Relaxed structures: Ca6Mg6Pd11AuGa12

A second Au atom was put on Pd sites at different distances from the first, in Au-doped CaMgPd2Ga2. All runs used one cell of 36 atoms, in which the atoms and the lattice relaxed.

Ca6Mg6Pd11AuGa12 (P31m), relaxed in r2SCAN:
{"group": "P31m", "cell": {"a": 7.591, "c": 13.787}, "sites": [["Au", "1a", 0, 0, 0.1417], ["Ca", "3c", 0, 0.6647, 0.9986], ["Ca", "3c", 0, 0.6666, 0.5013], ["Ga", "1a", 0, 0, 0.3573], ["Ga", "1a", 0, 0, 0.8516], ["Ga", "2b", "1/3", "2/3", 0.3562], ["Ga", "2b", "1/3", "2/3", 0.8523], ["Ga", "3c", 0, 0.3335, 0.6474], ["Ga", "3c", 0, 0.3407, 0.1466], ["Mg", "3c", 0, 0.667, 0.7498], ["Mg", "3c", 0, 0.6705, 0.251], ["Pd", "1a", 0, 0, 0.6561], ["Pd", "2b", "1/3", "2/3", 0.1637], ["Pd", "2b", "1/3", "2/3", 0.6582], ["Pd", "3c", 0, 0.3333, 0.842], ["Pd", "3c", 0, 0.3339, 0.3407]]}

Ca6Mg6Pd11AuGa12 (P31m), relaxed in PBEsol:
{"group": "P31m", "cell": {"a": 7.571, "c": 13.533}, "sites": [["Au", "1a", 0, 0, 0.1403], ["Ca", "3c", 0, 0.6635, 0.9985], ["Ca", "3c", 0, 0.6676, 0.5013], ["Ga", "1a", 0, 0, 0.358], ["Ga", "1a", 0, 0, 0.8546], ["Ga", "2b", "1/3", "2/3", 0.3588], ["Ga", "2b", "1/3", "2/3", 0.8535], ["Ga", "3c", 0, 0.3336, 0.6455], ["Ga", "3c", 0, 0.3404, 0.1448], ["Mg", "3c", 0, 0.667, 0.7498], ["Mg", "3c", 0, 0.6704, 0.251], ["Pd", "1a", 0, 0, 0.656], ["Pd", "2b", "1/3", "2/3", 0.1633], ["Pd", "2b", "1/3", "2/3", 0.6568], ["Pd", "3c", 0, 0.3332, 0.8428], ["Pd", "3c", 0, 0.3343, 0.3417]]}

Ca3Mg3Pd5AuGa6 (C2/m), close pair, relaxed in r2SCAN:
{"group": "C2/m", "cell": {"a": 7.598, "b": 13.143, "c": 13.856, "beta": 90.08}, "sites": [["Au", "4i", 0.1636, 0.5, 0.6072], ["Ca", "4i", 0.0012, 0, 0.2465], ["Ca", "8j", 0.0008, 0.3327, 0.2468], ["Ga", "4i", 0.1663, 0.5, 0.8999], ["Ga", "4i", 0.1777, 0.5, 0.3916], ["Ga", "8j", 0.1627, 0.1699, 0.3937], ["Ga", "8j", 0.1662, 0.1667, 0.8986], ["Mg", "2a", 0, 0, 0], ["Mg", "2c", 0, 0, 0.5], ["Mg", "4g", 0, 0.3335, 0], ["Mg", "4h", 0, 0.3379, 0.5], ["Pd", "4i", 0.167, 0.5, 0.0946], ["Pd", "8j", 0.166, 0.1677, 0.5847], ["Pd", "8j", 0.1668, 0.1668, 0.0921]]}

Ca3Mg3Pd5AuGa6 (C2/m), close pair, relaxed in PBEsol:
{"group": "C2/m", "cell": {"a": 7.579, "b": 13.114, "c": 13.596, "beta": 90.08}, "sites": [["Au", "4i", 0.1641, 0.5, 0.1078], ["Ca", "4i", 0.0003, 0, 0.2532], ["Ca", "8j", 0.0014, 0.3326, 0.747], ["Ga", "4i", 0.1665, 0.5, 0.3973], ["Ga", "4i", 0.1771, 0.5, 0.8908], ["Ga", "8j", 0.1629, 0.1698, 0.8917], ["Ga", "8j", 0.1662, 0.1667, 0.3969], ["Mg", "2a", 0, 0, 0], ["Mg", "2c", 0, 0, 0.5], ["Mg", "4g", 0, 0.3374, 0], ["Mg", "4h", 0, 0.3336, 0.5], ["Pd", "4i", 0.1669, 0.5, 0.595], ["Pd", "8j", 0.166, 0.1677, 0.0858], ["Pd", "8j", 0.1669, 0.1668, 0.5932]]}

Ca3Mg3Pd5AuGa6 (P31m), middle pair, relaxed in r2SCAN:
{"group": "P31m", "cell": {"a": 7.593, "c": 13.856}, "sites": [["Au", "2b", "1/3", "2/3", 0.1439], ["Ca", "3c", 0, 0.6655, 0.5032], ["Ca", "3c", 0, 0.6679, 0.9967], ["Ga", "1a", 0, 0, 0.3611], ["Ga", "1a", 0, 0, 0.851], ["Ga", "2b", "1/3", "2/3", 0.3589], ["Ga", "2b", "1/3", "2/3", 0.8507], ["Ga", "3c", 0, 0.325, 0.1473], ["Ga", "3c", 0, 0.3331, 0.6484], ["Mg", "3c", 0, 0.6618, 0.2519], ["Mg", "3c", 0, 0.6664, 0.7497], ["Pd", "1a", 0, 0, 0.1718], ["Pd", "1a", 0, 0, 0.658], ["Pd", "2b", "1/3", "2/3", 0.6563], ["Pd", "3c", 0, 0.3321, 0.3401], ["Pd", "3c", 0, 0.3333, 0.8422]]}

Ca3Mg3Pd5AuGa6 (P31m), middle pair, relaxed in PBEsol:
{"group": "P31m", "cell": {"a": 7.575, "c": 13.594}, "sites": [["Au", "2b", "1/3", "2/3", 0.1433], ["Ca", "3c", 0, 0.6644, 0.5029], ["Ca", "3c", 0, 0.6692, 0.9968], ["Ga", "1a", 0, 0, 0.364], ["Ga", "1a", 0, 0, 0.8517], ["Ga", "2b", "1/3", "2/3", 0.3598], ["Ga", "2b", "1/3", "2/3", 0.8531], ["Ga", "3c", 0, 0.3251, 0.1457], ["Ga", "3c", 0, 0.3329, 0.6463], ["Mg", "3c", 0, 0.6621, 0.252], ["Mg", "3c", 0, 0.6663, 0.7496], ["Pd", "1a", 0, 0, 0.1716], ["Pd", "1a", 0, 0, 0.6559], ["Pd", "2b", "1/3", "2/3", 0.6557], ["Pd", "3c", 0, 0.3317, 0.3414], ["Pd", "3c", 0, 0.3335, 0.843]]}

Ca3Mg3Pd5AuGa6 (P31m), far pair, relaxed in r2SCAN:
{"group": "P31m", "cell": {"a": 7.597, "c": 6.918}, "sites": [["Au", "1a", 0, 0, 0.2819], ["Ca", "3c", 0, 0.6639, 0.9998], ["Ga", "1a", 0, 0, 0.7136], ["Ga", "2b", "1/3", "2/3", 0.709], ["Ga", "3c", 0, 0.3405, 0.2951], ["Mg", "3c", 0, 0.6705, 0.5016], ["Pd", "2b", "1/3", "2/3", 0.3251], ["Pd", "3c", 0, 0.3335, 0.6823]]}

Ca3Mg3Pd5AuGa6 (P31m), far pair, relaxed in PBEsol:
{"group": "P31m", "cell": {"a": 7.577, "c": 6.795}, "sites": [["Au", "1a", 0, 0, 0.2805], ["Ca", "3c", 0, 0.6634, 0.9997], ["Ga", "1a", 0, 0, 0.7175], ["Ga", "2b", "1/3", "2/3", 0.7122], ["Ga", "3c", 0, 0.3404, 0.2916], ["Mg", "3c", 0, 0.6705, 0.5016], ["Pd", "2b", "1/3", "2/3", 0.3231], ["Pd", "3c", 0, 0.3337, 0.6842]]}
